Relaxed structures: Au6Al

In Au6Al at 5 GPa, every Al atom was replaced by Zn, Ga, Cd or In. Each began in the structure of Au6Al, and the atoms and the lattice relaxed at 5 GPa within its symmetry.

Au6Zn (R-3), at 5 GPa, relaxed in r2SCAN (VASP):
{"group": "R-3", "cell": {"a": 11.889, "c": 2.858}, "sites": [["Au", "18f", 0.0408, 0.8117, 0.7236], ["Zn", "3a", 0, 0, 0]]}

Au6Zn (R-3), at 5 GPa, relaxed in PBEsol (GPAW):
{"group": "R-3", "cell": {"a": 11.848, "c": 2.836}, "sites": [["Au", "18f", 0.0411, 0.8116, 0.7221], ["Zn", "3a", 0, 0, 0]]}

Au6Ga (R-3), at 5 GPa, relaxed in r2SCAN (VASP):
{"group": "R-3", "cell": {"a": 11.836, "c": 2.928}, "sites": [["Au", "18f", 0.0378, 0.8096, 0.7359], ["Ga", "3a", 0, 0, 0]]}

Au6Ga (R-3), at 5 GPa, relaxed in PBEsol (GPAW):
{"group": "R-3", "cell": {"a": 11.876, "c": 2.863}, "sites": [["Au", "18f", 0.0396, 0.8101, 0.7312], ["Ga", "3a", 0, 0, 0]]}

Au6Cd (R-3), at 5 GPa, relaxed in r2SCAN (VASP):
{"group": "R-3", "cell": {"a": 12.176, "c": 2.848}, "sites": [["Au", "18f", 0.0515, 0.8108, 0.6332], ["Cd", "3a", 0, 0, 0]]}

Au6Cd (R-3), at 5 GPa, relaxed in PBEsol (GPAW):
{"group": "R-3", "cell": {"a": 12.106, "c": 2.823}, "sites": [["Au", "18f", 0.0494, 0.8105, 0.6528], ["Cd", "3a", 0, 0, 0]]}

Au6In (R-3), at 5 GPa, relaxed in r2SCAN (VASP) (doubtful):
{"group": "R-3", "cell": {"a": 12.225, "c": 2.858}, "sites": [["Au", "18f", 0.0512, 0.8102, 0.6402], ["In", "3a", 0, 0, 0]]}

Au6In (R-3), at 5 GPa, relaxed in PBEsol (GPAW):
{"group": "R-3", "cell": {"a": 12.134, "c": 2.849}, "sites": [["Au", "18f", 0.049, 0.8098, 0.6603], ["In", "3a", 0, 0, 0]]}
